Relaxed structures from a DFT study of interstitial Zn in CdS (P63mc)

They can include metastable forms and reference structures, such as a clean host or a free molecule. Learned potentials proposed many of the starting structures, and made any amorphous part.

A periodic cell (Cd24S24Zn, charge +2), relaxed in DD-RSH-CAM:
49
Lattice="8.2872 0 -6.7361 -4.1436 7.1769 -6.7361 4.1436 7.1769 6.7361" pbc="T T T"
Zn 4.161 7.19 -11.278
S 4.135 4.76 -7.545
S 2.047 8.37 -7.546
S 6.216 8.372 -7.547
Cd 2.071 5.974 -6.755
Cd 6.197 5.975 -6.757
Cd 4.13 9.553 -6.759
S 0.122 9.643 -4.251
S 6.341 13.228 -4.251
S 8.294 2.28 -4.246
S 4.039 2.461 -4.248
S 6.211 5.932 -4.235
S 2.044 6.033 -4.234
S -2.166 6.05 -4.248
S 8.301 9.449 -4.25
S 4.216 9.594 -4.238
Cd 0.098 4.753 -3.365
Cd 4.104 4.839 -3.383
Cd 8.295 4.88 -3.366
Cd 6.216 8.312 -3.385
Cd 2.155 8.407 -3.385
Cd 4.08 11.921 -3.366
Cd 5.977 1.341 -3.265
Cd -1.811 8.525 -3.26
Cd 8.304 11.687 -3.265
S 8.24 4.746 -0.869
S -0.018 4.829 -0.869
S 4.123 4.782 -0.865
S 2.074 8.37 -0.868
S 6.204 8.352 -0.866
S 4.185 11.934 -0.869
S 2.041 1.189 -0.84
S 10.354 8.347 -0.845
S 0.003 11.964 -0.849
Cd -0.027 2.45 -0.134
Cd 10.304 5.927 -0.133
Cd 2.124 13.122 -0.134
Cd 4.103 2.409 -0.037
Cd 2.077 5.992 -0.034
Cd 6.18 5.974 -0.036
Cd 4.143 9.535 -0.035
Cd 8.266 9.52 -0.035
Cd 0.027 9.568 -0.037
S 2.094 5.93 2.504
S 6.274 6.03 2.502
S 4.096 9.596 2.503
Cd 4.211 4.839 3.346
Cd 2.096 8.312 3.35
Cd 6.158 8.404 3.353

A periodic cell (Cd24S24Zn), relaxed in DD-RSH-CAM:
49
Lattice="8.2872 0 -6.7361 -4.1436 7.1769 -6.7361 4.1436 7.1769 6.7361" pbc="T T T"
Zn 4.142 7.175 -12.035
Cd 4.159 4.753 -10.062
S 6.194 8.344 -7.553
S 2.091 8.365 -7.552
S 4.115 4.796 -7.547
Cd 2.032 5.974 -6.733
Cd 6.206 5.953 -6.734
Cd 4.149 9.577 -6.734
S 4.184 2.418 -4.241
S 2.102 5.973 -4.202
S 6.227 6.029 -4.202
S 0.017 9.549 -4.244
S 4.126 9.576 -4.201
S 8.281 9.586 -4.236
S 8.311 2.49 -4.136
S -1.991 5.942 -4.13
S 6.164 13.137 -4.137
Cd 4.183 4.798 -3.386
Cd 2.073 8.357 -3.378
Cd 6.211 8.416 -3.378
Cd 6.209 1.236 -3.331
Cd 0.087 4.735 -3.326
Cd 8.299 4.892 -3.327
Cd -2.024 8.397 -3.333
Cd 4.077 11.941 -3.329
S 2.127 1.214 -0.912
S 4.156 4.786 -0.853
S 10.301 8.398 -0.909
S -0.024 11.876 -0.91
S 0 4.766 -0.8
S 8.275 4.796 -0.801
S 2.063 8.334 -0.846
S 6.186 8.381 -0.847
S 4.109 11.944 -0.801
Cd 0.002 2.371 -0.054
Cd 10.355 5.978 -0.058
Cd 2.037 13.148 -0.051
Cd 4.161 2.395 -0.042
Cd 2.081 5.95 -0.008
Cd 6.202 5.999 -0.009
Cd -0.008 9.523 -0.032
Cd 4.11 9.549 -0.005
Cd 8.259 9.57 -0.038
S 2.086 6.01 2.517
S 6.2 5.975 2.516
S 4.184 9.556 2.519
Cd 4.13 4.763 3.311
Cd 2.082 8.409 3.309
Cd 6.273 8.37 3.309

A periodic cell (Cd24S24Zn, charge +1, net moment 1 μB), relaxed in DD-RSH-CAM:
49
Lattice="8.2872 0 -6.7361 -4.1436 7.1769 -6.7361 4.1436 7.1769 6.7361" pbc="T T T"
Zn 4.151 7.183 -11.853
S 4.125 4.773 -7.521
S 2.066 8.371 -7.522
S 6.212 8.361 -7.525
Cd 2.051 5.974 -6.727
Cd 6.202 5.963 -6.73
Cd 4.143 9.566 -6.728
S 8.301 2.333 -4.203
S 4.124 2.426 -4.226
S -2.122 6.019 -4.199
S 2.06 6.006 -4.202
S 6.22 5.967 -4.204
S 8.295 9.534 -4.223
S 0.052 9.592 -4.226
S 4.18 9.593 -4.203
S 6.292 13.205 -4.207
Cd 0.033 4.774 -3.372
Cd 4.131 4.812 -3.381
Cd 8.298 4.821 -3.373
Cd 2.114 8.394 -3.378
Cd 6.223 8.356 -3.378
Cd 4.134 11.964 -3.372
Cd 6.106 1.28 -3.268
Cd -1.934 8.451 -3.27
Cd 8.302 11.824 -3.268
S 2.085 1.205 -0.872
S 4.138 4.784 -0.852
S 2.072 8.357 -0.85
S 6.198 8.364 -0.851
S 10.328 8.372 -0.871
S -0.006 11.92 -0.873
S -0.015 4.802 -0.848
S 8.258 4.762 -0.849
S 4.153 11.945 -0.847
Cd -0.011 2.419 -0.113
Cd 10.325 5.948 -0.112
Cd 2.088 13.135 -0.108
Cd 4.13 2.408 -0.021
Cd 2.075 5.972 -0.023
Cd 6.196 5.982 -0.024
Cd 0.018 9.547 -0.018
Cd 4.131 9.548 -0.02
Cd 8.262 9.538 -0.02
S 2.086 5.955 2.511
S 6.249 6.005 2.512
S 4.13 9.584 2.516
Cd 4.181 4.805 3.33
Cd 2.084 8.347 3.33
Cd 6.208 8.395 3.33
